RuCrO4 (Cmmm)

RuCrO4 was modelled from RuMnO4 (Cmmm; itself made from RuO2 by substitution) by replacing Mn by Cr. The last PBE run on this cell left a force of 0.09 eV/Å, so it isn't at rest in the electronic state that this run found.

Structure relaxed by PBE in the program VASP. Relaxed separately: the machine-learned potential CHGNet 0.3.0.

Computing times, on virtual CPUs of a shared server
Method | k-points | One run
PBE (VASP) | 9×9×13 | 4.9 min on 4 CPUs
CHGNet 0.3.0 | n/a | under 1 s on 1 CPU
One run is the wall time to compute the 6-atom cell from scratch, at fixed geometry with those k-points, plus any analysis of its bands, orbitals and charges, which differs between methods.

PBE often misses the gap of magnetic compounds like this one. The density of states is a broadened average over interpolated bands, and can be 20% or more from the value at the Fermi level itself. Bulk RuCrO4 was computed with parallel spins. At its relaxed geometry under PBE, the lower of two antiparallel starts ends about 155 meV per magnetic atom higher, and no other order was tried.

Property | PBE | CHGNet 0.3.0
Formation energy (eV/atom) | −1.456 | n/a
Spin moment per atom (μB) | 0.34 | n/a
Volume per atom (Å³) | 10.19 | 10.74
Bulk modulus (GPa) | n/a | 156
Density of states at E_F (states/eV per atom) | 0.59 | n/a

It has no band gap in PBE, and the states at the Fermi level are mainly Ru d and O p.

At 0 K, CHGNet 0.3.0 finds no imaginary vibration in a supercell of 48 atoms.

The crystal is orthorhombic (Cmmm). Its primitive cell in fractional coordinates:
a, b, c = 4.556, 4.556, 2.945 Å; α, β, γ = 90°, 90°, 90.8°
O 0.8067 0.8067 0.5
O 0.1933 0.1933 0.5
O 0.2944 0.7056 0
O 0.7056 0.2944 0
Cr 0 0 0
Ru 0.5 0.5 0.5